Hexagonal W2MoC3 from first principles

W2MoC3 was modelled from W2MoN3 (P-6m2; itself made from WN by substitution) by replacing N by C.

PBEsol: plane-wave DFT (VASP), gave the structure
PET-OMat-S: machine-learned potential, relaxed for itself

Computing times, on virtual CPUs of a shared server
Method | k-points | One run
PBEsol (VASP) | 15×15×5 | 50 s on 1 CPU
PET-OMat-S | n/a | under 1 s on 1 CPU
One run is the wall time to compute the 6-atom cell from scratch, at fixed geometry with those k-points, plus any analysis of its bands, orbitals and charges, which differs between methods.

The formation energy's elemental references include diamond-cubic C. The plasma energy is the unscreened one, from the bands' slopes on the Fermi surface, which was sampled on a fine grid of its own, and not on the k-mesh. It is not the plasmon's energy, which is shifted by transitions between bands. Among metals that have been measured, Drude fits to optical data mostly come within 10% of such values for simple and noble metals. They are up to about 40% lower for transition metals and their compounds, and lower still for strongly correlated ones. The mean over directions is a root mean square. Spin-orbit coupling can matter with W: in tests on metals with 5d elements, it lowered the plasma energy by 5% typically and 17% at most. The product ρλ of resistivity and mean free path follows from the Fermi surface alone, which was sampled on a fine grid of its own, and not on the k-mesh. It assumes one mean free path λ for all electrons, and gives neither ρ nor λ by itself. The smaller it is, the less resistivity a thin film's or wire's surfaces add. As a guide to real films it is rough: among metals that have been measured, fits to resistivity against thickness match it for some, and are larger for most, at times tenfold. The mean over directions is a harmonic one. Spin-orbit coupling can matter with W: in tests on W and Pt, it raised ρλ by 10 to 25%.

The crystal is hexagonal (P-6m2). Its primitive cell in JSON:
{"lattice_angstrom": [[2.8987, 0.0, 0.0], [-1.4493, 2.5103, 0.0], [0.0, 0.0, 8.4698]], "species": ["C", "C", "C", "Mo", "W", "W"], "fractional": [[0.6667, 0.3333, 0.0], [0.6667, 0.3333, 0.334], [0.6667, 0.3333, 0.666], [0.0, 0.0, 0.5], [0.0, 0.0, 0.1672], [0.0, 0.0, 0.8328]]}

Property | PBEsol | PET-OMat-S
Formation energy (eV/atom) | −0.231 | −0.190
Volume per atom (Å³) | 10.27 | 10.52
Drude plasma energy (mean over directions), in eV | 3.62 | n/a
Resistivity times mean free path, ρλ (mean over directions), in 10⁻¹⁶ Ω m² | 21.0 | n/a

It has no band gap in PBEsol, and the states at the Fermi level are mainly W d and Mo d.

At 0 K, PET-OMat-S finds no imaginary vibration in a supercell of 24 atoms.